Mg2GaVO6 (R3)

Mg2GaVO6 was modelled from Mg2InVO6 (R3; itself made from MnGeO3 by substitution) by replacing In by Ga.

PBEsol: plane-wave DFT (VASP), gave the structure
G0W0@HSE06: many-body GW (VASP), at the PBEsol geometry
LDA+U: plane-wave DFT (GPAW; U = 3.25 eV on V 3d), at the PBEsol geometry
SevenNet-l3i5: machine-learned potential, relaxed for itself

Computing times, on virtual CPUs of a shared AMD EPYC server
Method | k-points | One run
PBEsol (VASP) | 6×6×6 | not given
LDA+U (GPAW) | 6×6×6 | 4.1 min on 2 CPUs
r2SCAN (VASP) | 6×6×6 | not given
TM (VASP) | 6×6×6 | not given
DSH (VASP) | 4×4×4 | not given
HSE06 (VASP) | 3×3×3 | not given
G0W0@HSE06 (VASP) | 2×2×2 | not given
evGW0@r2SCAN (VASP) | 2×2×2 | not given
RPA@r2SCAN (VASP) | n/a | not given
G0W0+BSE (VASP) | 6×6×6 | not given
SevenNet-l3i5 | n/a | 1.3 s on 1 CPU
One run is the wall time to compute the 10-atom cell from scratch, at fixed geometry with those k-points, plus any analysis of its bands, orbitals and charges, which differs between methods. One run of DSH (VASP) leaves out the run for its permittivity. Semilocal runs correct the energies, forces and stresses of HSE06 (VASP) for a coarse k-mesh, and a single run's time leaves them out. The time of a method with +BSE in its name includes its semilocal bands and screening, but not the run whose gap it borrows. The RPA's time for a cell covers about twenty starts of its program, on the primitive cell and several k-meshes, which count as one run.

The G0W0@HSE06 k-mesh misses a band edge, which was reached by a step of 0.09 eV along the PBEsol bands.

data_Mg2GaVO6
_symmetry_space_group_name_H-M 'R3'
_symmetry_Int_Tables_number 146
_cell_length_a 5.024
_cell_length_b 5.024
_cell_length_c 13.664
_cell_angle_alpha 90
_cell_angle_beta 90
_cell_angle_gamma 120
loop_
_atom_site_label
_atom_site_fract_x
_atom_site_fract_y
_atom_site_fract_z
O1 0.3676 0.0419 0.0875
O2 0.3322 0.294 0.2465
Mg1 0 0 0.3579
Mg2 0 0 0.6476
V1 0 0 0.8559
Ga1 0 0 0.1365

Mg has 6 O at 2.00 to 2.20 Å; V has 6 O at 1.77 to 2.03 Å; Ga has 6 O at 1.87 to 2.18 Å.

Band gap (eV): PBEsol gives 1.95, G0W0@HSE06 gives 4.25, LDA+U gives 2.21
Formation energy (eV/atom): PBEsol gives −2.463
Volume per atom (Å³): PBEsol gives 9.95, SevenNet-l3i5 gives 10.38
Mean static permittivity: PBEsol gives 19.9
Bulk modulus (GPa): PBEsol gives 162, SevenNet-l3i5 gives 149
Harmonic-mean electron mass (m_e): PBEsol gives 1.229, LDA+U gives 1.273

In PBEsol the gap is indirect; the valence edge is mainly O p; the conduction edge is mainly V d. The self-consistent evGW0@r2SCAN in the program VASP gives a band gap of 4.43 eV. Excitons were added by the Bethe-Salpeter equation (G0W0+BSE, in VASP), on r2SCAN bands moved rigidly to the gap of G0W0@HSE06. In tests, such excitons' binding energies lay 10 to 90% above those of published calculations. The ions are held still. In a polar crystal their screening weakens the real binding, at times severalfold if it is well under 1 eV. The equation's k-mesh and limited bands can put its refractive index 5% off, or 10% near the absorption edge. Too narrow a borrowed gap puts the excitons too low by as much, and an index too high. In G0W0+BSE, the lowest direct exciton's binding energy is 0.90 eV, the lowest bright exciton's energy is 3.42 eV and the mean refractive index at 589 nm is 2.14. The binding energy counts from the smallest direct gap, and that exciton is dark or weak.

At 0 K, PBEsol finds no imaginary vibration at the zone centre. The RPA's numerical error is about 5 meV per atom in a crystal with a clear gap and 15 in one without, or at times three times that, so it doesn't resolve smaller differences. In RPA@r2SCAN (VASP), at the PBEsol geometry and so with some strain energy, this crystal's formation energy from the elements is −2.561 eV/atom.